Au12Ge (Im-3)

The starting structure is a calculated one from the Alexandria database (agm005540041).

The geometry is from r2SCAN (our DFT code, 500 eV cutoff) under symmetry constraints. Single-point runs followed with the hybrid HISS (our DFT code). Values from PBEsol (our DFT code) and the machine-learned potential PET-OMat-S follow a separate relaxation.

Computing times, on virtual CPUs of a shared AMD EPYC server
Method | k-points | One run
r2SCAN (our DFT code) | 6×6×6 | 73 s on 1 CPU
r2SCAN (VASP) | 6×6×6 | not given
PBEsol (our DFT code) | 6×6×6 | 39 s on 1 CPU
HISS (our DFT code) | 6×6×6 | 46 s on 16 CPUs
HSE06 (our DFT code) | 6×6×6 | 46 s on 16 CPUs
PET-OMat-S | n/a | under 1 s on 1 CPU
One run is the wall time to compute the 13-atom cell from scratch, at fixed geometry with those k-points, plus any analysis of its bands, orbitals and charges, which differs between methods.

HISS tends to make a metal's bands too wide and its moments too large, so a GGA is often nearer to measurement. HISS is a doubly range-separated hybrid on PBE, with exact exchange only at middle range. The density of states is a broadened average over interpolated bands, and can be 20% or more from the value at the Fermi level itself.

data_Au12Ge
_symmetry_space_group_name_H-M 'Im-3'
_symmetry_Int_Tables_number 204
_cell_length_a 7.748
_cell_length_b 7.748
_cell_length_c 7.748
_cell_angle_alpha 90
_cell_angle_beta 90
_cell_angle_gamma 90
loop_
_atom_site_label
_atom_site_fract_x
_atom_site_fract_y
_atom_site_fract_z
Ge1 0 0 0
Au1 0 0.3135 0.1839

Property | r2SCAN | PBEsol | PET-OMat-S | HISS
Formation energy (eV/atom) | 0.077 | 0.058 | 0.034 | n/a
Volume per atom (Å³) | 17.89 | 17.38 | 18.32 | n/a
Bulk modulus (GPa) | n/a | 155 | 122 | n/a
Density of states within 0.4 eV of E_F (states/eV per atom) | 0.32 | 0.34 | n/a | 0.26
Highest phonon at Γ (cm⁻¹) | n/a | 140 | 129 | n/a

It has no band gap in r2SCAN, and the states at the Fermi level are mainly Au s and Au d. It has none in HISS or HSE06 either.

At 0 K, PBEsol finds no imaginary vibration at the zone centre. In r2SCAN it is unstable against its elements.